Relaxed structures: P2Se

Biaxial strain was applied to P2Se in the (001) plane. Positive strain is tensile. The atoms and the rest of the lattice relaxed, so that the only stress is the imposed one.

P2Se (P21/m), relaxed in LDA (GPAW):
{"group": "P2_1/m", "cell": {"a": 5.144, "b": 3.361, "c": 7.217, "beta": 109.26}, "sites": [["P", "2e", 0.0401, 0.75, 0.1098], ["P", "2e", 0.3844, 0.25, 0.8663], ["Se", "2e", 0.3025, 0.75, 0.6334]]}

P2Se (P21/m), relaxed in HSE06+D3(BJ) (VASP):
{"group": "P2_1/m", "cell": {"a": 5.101, "b": 3.34, "c": 7.223, "beta": 108.05}, "sites": [["P", "2e", 0.0372, 0.75, 0.1074], ["P", "2e", 0.3851, 0.25, 0.8649], ["Se", "2e", 0.3116, 0.75, 0.6376]]}

P2Se (P21/m), -1.5% biaxial strain in the (001) plane, relaxed in r2SCAN+D3(BJ) (our DFT code):
{"group": "P2_1/m", "cell": {"a": 5.206, "b": 3.326, "c": 7.49, "beta": 107.88}, "sites": [["P", "2e", 0.0335, 0.75, 0.1051], ["P", "2e", 0.3843, 0.25, 0.869], ["Se", "2e", 0.3138, 0.75, 0.6465]]}

P2Se (P21/m), -1.5% biaxial strain in the (001) plane, relaxed in rVV10 (our DFT code):
{"group": "P2_1/m", "cell": {"a": 5.348, "b": 3.413, "c": 7.532, "beta": 106.54}, "sites": [["P", "2e", 0.0331, 0.75, 0.1062], ["P", "2e", 0.3761, 0.25, 0.8576], ["Se", "2e", 0.3042, 0.75, 0.6346]]}

P2Se (P21/m), -1.5% biaxial strain in the (001) plane, relaxed in LDA (GPAW):
{"group": "P2_1/m", "cell": {"a": 5.067, "b": 3.31, "c": 7.273, "beta": 109.1}, "sites": [["P", "2e", 0.0428, 0.75, 0.1095], ["P", "2e", 0.3873, 0.25, 0.867], ["Se", "2e", 0.3066, 0.75, 0.6347]]}

P2Se (P21/m), -1.5% biaxial strain in the (001) plane, relaxed in HSE06+D3(BJ) (VASP):
{"group": "P2_1/m", "cell": {"a": 5.024, "b": 3.29, "c": 7.275, "beta": 108.05}, "sites": [["P", "2e", 0.0402, 0.75, 0.1072], ["P", "2e", 0.3875, 0.25, 0.8652], ["Se", "2e", 0.3133, 0.75, 0.6382]]}

P2Se (P21/m), -0.75% biaxial strain in the (001) plane, relaxed in r2SCAN+D3(BJ) (our DFT code):
{"group": "P2_1/m", "cell": {"a": 5.245, "b": 3.351, "c": 7.461, "beta": 107.85}, "sites": [["P", "2e", 0.0321, 0.75, 0.1052], ["P", "2e", 0.3831, 0.25, 0.8687], ["Se", "2e", 0.3131, 0.75, 0.646]]}

P2Se (P21/m), -0.75% biaxial strain in the (001) plane, relaxed in rVV10 (our DFT code):
{"group": "P2_1/m", "cell": {"a": 5.389, "b": 3.439, "c": 7.494, "beta": 106.55}, "sites": [["P", "2e", 0.0321, 0.75, 0.1065], ["P", "2e", 0.3743, 0.25, 0.8572], ["Se", "2e", 0.3023, 0.75, 0.6338]]}

P2Se (P21/m), -0.75% biaxial strain in the (001) plane, relaxed in LDA (GPAW):
{"group": "P2_1/m", "cell": {"a": 5.106, "b": 3.335, "c": 7.245, "beta": 109.18}, "sites": [["P", "2e", 0.0415, 0.75, 0.1096], ["P", "2e", 0.3859, 0.25, 0.8667], ["Se", "2e", 0.3048, 0.75, 0.6341]]}

P2Se (P21/m), -0.75% biaxial strain in the (001) plane, relaxed in HSE06+D3(BJ) (VASP):
{"group": "P2_1/m", "cell": {"a": 5.062, "b": 3.315, "c": 7.247, "beta": 108.02}, "sites": [["P", "2e", 0.0386, 0.75, 0.1073], ["P", "2e", 0.3865, 0.25, 0.865], ["Se", "2e", 0.3127, 0.75, 0.6378]]}

P2Se (P21/m), +0.75% biaxial strain in the (001) plane, relaxed in r2SCAN+D3(BJ) (our DFT code):
{"group": "P2_1/m", "cell": {"a": 5.324, "b": 3.402, "c": 7.406, "beta": 107.76}, "sites": [["P", "2e", 0.0295, 0.75, 0.1054], ["P", "2e", 0.3802, 0.25, 0.8678], ["Se", "2e", 0.3096, 0.75, 0.6449]]}

P2Se (P21/m), +0.75% biaxial strain in the (001) plane, relaxed in rVV10 (our DFT code):
{"group": "P2_1/m", "cell": {"a": 5.471, "b": 3.491, "c": 7.42, "beta": 106.46}, "sites": [["P", "2e", 0.0303, 0.75, 0.107], ["P", "2e", 0.3703, 0.25, 0.8557], ["Se", "2e", 0.2972, 0.75, 0.6319]]}

P2Se (P21/m), +0.75% biaxial strain in the (001) plane, relaxed in LDA (GPAW):
{"group": "P2_1/m", "cell": {"a": 5.182, "b": 3.385, "c": 7.199, "beta": 109.41}, "sites": [["P", "2e", 0.039, 0.75, 0.1098], ["P", "2e", 0.3825, 0.25, 0.8659], ["Se", "2e", 0.2989, 0.75, 0.633]]}

P2Se (P21/m), +0.75% biaxial strain in the (001) plane, relaxed in HSE06+D3(BJ) (VASP):
{"group": "P2_1/m", "cell": {"a": 5.138, "b": 3.365, "c": 7.201, "beta": 108.06}, "sites": [["P", "2e", 0.0358, 0.75, 0.1074], ["P", "2e", 0.3839, 0.25, 0.8646], ["Se", "2e", 0.3103, 0.75, 0.6374]]}

P2Se (P21/m), +1.5% biaxial strain in the (001) plane, relaxed in r2SCAN+D3(BJ) (our DFT code):
{"group": "P2_1/m", "cell": {"a": 5.363, "b": 3.427, "c": 7.379, "beta": 107.72}, "sites": [["P", "2e", 0.0283, 0.75, 0.1055], ["P", "2e", 0.3785, 0.25, 0.8672], ["Se", "2e", 0.3074, 0.75, 0.6442]]}

P2Se (P21/m), +1.5% biaxial strain in the (001) plane, relaxed in rVV10 (our DFT code):
{"group": "P2_1/m", "cell": {"a": 5.511, "b": 3.517, "c": 7.386, "beta": 106.35}, "sites": [["P", "2e", 0.0294, 0.75, 0.1073], ["P", "2e", 0.3681, 0.25, 0.8548], ["Se", "2e", 0.2944, 0.75, 0.631]]}

P2Se (P21/m), +1.5% biaxial strain in the (001) plane, relaxed in LDA (GPAW):
{"group": "P2_1/m", "cell": {"a": 5.221, "b": 3.411, "c": 7.179, "beta": 109.54}, "sites": [["P", "2e", 0.0379, 0.75, 0.1099], ["P", "2e", 0.3807, 0.25, 0.8655], ["Se", "2e", 0.295, 0.75, 0.6324]]}

P2Se (P21/m), +1.5% biaxial strain in the (001) plane, relaxed in HSE06+D3(BJ) (VASP):
{"group": "P2_1/m", "cell": {"a": 5.176, "b": 3.39, "c": 7.175, "beta": 107.98}, "sites": [["P", "2e", 0.0344, 0.75, 0.1075], ["P", "2e", 0.3823, 0.25, 0.8641], ["Se", "2e", 0.3095, 0.75, 0.6372]]}

P2Se (P21/m), +1.5% biaxial strain in the (001) plane, other dimensions held, relaxed in r2SCAN+D3(BJ) (our DFT code):
{"group": "P2_1/m", "cell": {"a": 5.364, "b": 3.427, "c": 7.444, "beta": 108.05}, "sites": [["P", "2e", 0.0293, 0.75, 0.1049], ["P", "2e", 0.3774, 0.25, 0.8678], ["Se", "2e", 0.3053, 0.75, 0.6464]]}

P2Se (P21/m), +1.5% biaxial strain in the (001) plane, other dimensions held, relaxed in rVV10 (our DFT code):
{"group": "P2_1/m", "cell": {"a": 5.511, "b": 3.517, "c": 7.466, "beta": 106.75}, "sites": [["P", "2e", 0.0307, 0.75, 0.1065], ["P", "2e", 0.3665, 0.25, 0.8553], ["Se", "2e", 0.2906, 0.75, 0.6335]]}

P2Se (P21/m), +1.5% biaxial strain in the (001) plane, other dimensions held, relaxed in LDA (GPAW):
{"group": "P2_1/m", "cell": {"a": 5.221, "b": 3.411, "c": 7.226, "beta": 109.44}, "sites": [["P", "2e", 0.0379, 0.75, 0.1092], ["P", "2e", 0.3803, 0.25, 0.8658], ["Se", "2e", 0.2953, 0.75, 0.6346]]}

P2Se (P21/m), +1.5% biaxial strain in the (001) plane, other dimensions held, relaxed in HSE06+D3(BJ) (VASP):
{"group": "P2_1/m", "cell": {"a": 5.176, "b": 3.39, "c": 7.233, "beta": 108.28}, "sites": [["P", "2e", 0.035, 0.75, 0.1069], ["P", "2e", 0.3815, 0.25, 0.8646], ["Se", "2e", 0.3071, 0.75, 0.6391]]}
